Relaxed structures: RuNbO4

In RuNbO4, every Nb atom was replaced by V or Ta. Each began in the structure of RuNbO4, and the atoms and the lattice relaxed within its symmetry.

RuNbO4 (P21/c), spin-polarized, unstable to distortion according to a learned potential, relaxed in PBEsol (VASP):
{"group": "P2_1/c", "cell": {"a": 4.931, "b": 4.918, "c": 4.948, "beta": 90.03}, "sites": [["Nb", "2a", 0, 0, 0], ["O", "4e", 0.1528, 0.1521, 0.6517], ["O", "4e", 0.345, 0.658, 0.6577], ["Ru", "2d", 0.5, 0, 0.5]]}

RuVO4 (P21/c), relaxed in PBEsol (VASP):
{"group": "P2_1/c", "cell": {"a": 4.786, "b": 4.768, "c": 4.778, "beta": 90.47}, "sites": [["O", "4e", 0.1457, 0.1542, 0.6568], ["O", "4e", 0.3437, 0.6474, 0.6451], ["Ru", "2d", 0.5, 0, 0.5], ["V", "2a", 0, 0, 0]]}

RuTaO4 (P21/c), spin-polarized, unstable to distortion according to a learned potential, relaxed in PBEsol (VASP):
{"group": "P2_1/c", "cell": {"a": 4.929, "b": 4.936, "c": 4.964, "beta": 90.8}, "sites": [["O", "4e", 0.1503, 0.6519, 0.1551], ["O", "4e", 0.3443, 0.1585, 0.1545], ["Ru", "2d", 0.5, 0, 0.5], ["Ta", "2a", 0, 0, 0]]}

RuVO4 (P21/c), held on the lattice of RuNbO4, spin-polarized, relaxed in PBEsol (VASP):
{"group": "P2_1/c", "cell": {"a": 4.931, "b": 4.918, "c": 4.948, "beta": 90.03}, "sites": [["O", "4e", 0.1482, 0.1586, 0.6587], ["O", "4e", 0.3451, 0.6533, 0.6526], ["Ru", "2d", 0.5, 0, 0.5], ["V", "2a", 0, 0, 0]]}
